Relaxed structures: CdHgSSe

Films of CdHgSSe with (11-20) faces were cut to different thicknesses. Each has the bulk's composition, and bare surfaces. Indices refer to the conventional cell of the ordered crystal (R3m). The in-plane lattice was held at the bulk's, and all atoms relaxed.

CdHgSSe (R3m), relaxed in r2SCAN (VASP):
{"group": "R3m", "cell": {"a": 4.268, "c": 20.92}, "sites": [["Cd", "3a", 0, 0, 0.9959], ["Hg", "3a", 0, 0, 0.504], ["S", "3a", 0, 0, 0.6267], ["Se", "3a", 0, 0, 0.1234]]}

The (11-20) surface of CdHgSSe (R3m), 4.3 Å film, relaxed in r2SCAN (VASP):
8
Lattice="7.3957 -0.0008 0 -2.4624 6.9705 0 0 0 15.1565" pbc="T T F"
Se 3.899 2.453 6.201
S -1.071 6.006 6.428
Cd 5.982 3.668 7.209
Hg 3.52 0.069 7.267
Cd 7.213 0.183 7.947
Hg 2.289 3.555 7.889
S 0.16 2.521 8.729
Se 2.668 5.938 8.956

The (11-20) surface of CdHgSSe (R3m), 6.5 Å film, relaxed in r2SCAN (VASP):
12
Lattice="7.3957 -0.0008 0 -2.4624 6.9705 0 0 0 17.313" pbc="T T F"
Se 3.752 2.646 6.269
S -1.256 6.018 6.472
Hg 3.364 0.164 6.888
Cd 6.079 3.588 6.985
S 0.206 2.495 8.656
Hg 2.794 3.33 8.656
Se 2.565 6.028 8.656
Cd -2.307 6.877 8.656
Cd 6.079 3.588 10.328
Hg 3.364 0.164 10.424
S -1.256 6.018 10.841
Se 3.752 2.646 11.044

The (11-20) surface of CdHgSSe (R3m), 8.6 Å film, relaxed in r2SCAN (VASP):
16
Lattice="7.3957 -0.0008 0 -2.4624 6.9705 0 0 0 19.4694" pbc="T T F"
Se 3.784 2.529 6.162
S -1.177 6.049 6.501
Cd 5.928 3.658 7.129
Hg 3.465 0.124 7.151
Hg 2.45 3.471 8.187
Cd -2.327 6.959 8.538
S 0.091 2.555 8.747
Se 2.591 6.02 8.902
Se 3.822 2.535 10.568
S -1.14 6.04 10.722
Cd -1.095 3.474 10.931
Hg 1.218 6.956 11.282
Cd 7.159 0.172 12.341
Hg 2.233 3.609 12.318
S 0.054 2.564 12.969
Se 2.553 6.015 13.308
